Relaxed structures: KClF6

In KClF6, a fraction x of the K atoms was replaced by Rb. Every composition used one cell of 16 atoms with 2 of these sites, and the atoms and the lattice relaxed.

KClF6 (R-3), relaxed in r2SCAN (VASP):
{"group": "R-3", "cell": {"a": 7.348, "c": 7.078}, "sites": [["Cl", "3b", 0, 0, 0.5], ["F", "18f", 0.0641, 0.2217, 0.6497], ["K", "3a", 0, 0, 0]]}

KClF6 (R-3), relaxed in PBEsol (Quantum ESPRESSO):
{"group": "R-3", "cell": {"a": 7.528, "c": 7.122}, "sites": [["Cl", "3b", 0, 0, 0.5], ["F", "18f", 0.0763, 0.2187, 0.6482], ["K", "3a", 0, 0, 0]]}

KClF6 (R-3), relaxed in HSE06 (VASP):
{"group": "R-3", "cell": {"a": 7.579, "c": 7.254}, "sites": [["Cl", "3b", 0, 0, 0.5], ["F", "18f", 0.0894, 0.2171, 0.6436], ["K", "3a", 0, 0, 0]]}

RbKCl2F12 (R-3), relaxed in PBEsol (Quantum ESPRESSO):
{"group": "R-3", "cell": {"a": 7.607, "c": 14.548}, "sites": [["Cl", "6c", 0, 0, 0.2548], ["F", "18f", 0.0744, 0.216, 0.6723], ["F", "18f", 0.0749, 0.217, 0.1829], ["K", "3b", 0, 0, 0.5], ["Rb", "3a", 0, 0, 0]]}

RbClF6 (R-3), relaxed in r2SCAN (VASP):
{"group": "R-3", "cell": {"a": 7.496, "c": 7.4}, "sites": [["Cl", "3b", 0, 0, 0.5], ["F", "18f", 0.057, 0.2165, 0.6422], ["Rb", "3a", 0, 0, 0]]}

RbClF6 (R-3), relaxed in PBEsol (Quantum ESPRESSO):
{"group": "R-3", "cell": {"a": 7.651, "c": 7.445}, "sites": [["Cl", "3b", 0, 0, 0.5], ["F", "18f", 0.0702, 0.2147, 0.6411], ["Rb", "3a", 0, 0, 0]]}

RbClF6 (R-3), relaxed in HSE06 (VASP):
{"group": "R-3", "cell": {"a": 7.701, "c": 7.58}, "sites": [["Cl", "3b", 0, 0, 0.5], ["F", "18f", 0.0725, 0.2119, 0.6368], ["Rb", "3a", 0, 0, 0]]}
